Relaxed structures: VZn3

In VZn3, every Zn atom was replaced by Rh or Ir. Each began in the structure of VZn3, and the atoms and the lattice relaxed within its symmetry.

VZn3 (Pm-3m), relaxed in PBEsol (VASP):
{"group": "Pm-3m", "cell": {"a": 3.766}, "sites": [["V", "1a", 0, 0, 0], ["Zn", "3c", 0, 0.5, 0.5]]}

VZn3 (Pm-3m), relaxed in LDA (GPAW):
{"group": "Pm-3m", "cell": {"a": 3.712}, "sites": [["V", "1a", 0, 0, 0], ["Zn", "3c", 0, 0.5, 0.5]]}

VZn3 (Pm-3m), relaxed in vdW-DF-C09 (SIESTA):
{"group": "Pm-3m", "cell": {"a": 3.75}, "sites": [["V", "1a", 0, 0, 0], ["Zn", "3c", 0, 0.5, 0.5]]}

VIr3 (Pm-3m), relaxed in LDA (GPAW):
{"group": "Pm-3m", "cell": {"a": 3.767}, "sites": [["Ir", "3c", 0, 0.5, 0.5], ["V", "1a", 0, 0, 0]]}

VIr3 (Pm-3m), relaxed in vdW-DF-C09 (SIESTA):
{"group": "Pm-3m", "cell": {"a": 3.801}, "sites": [["Ir", "3c", 0, 0.5, 0.5], ["V", "1a", 0, 0, 0]]}
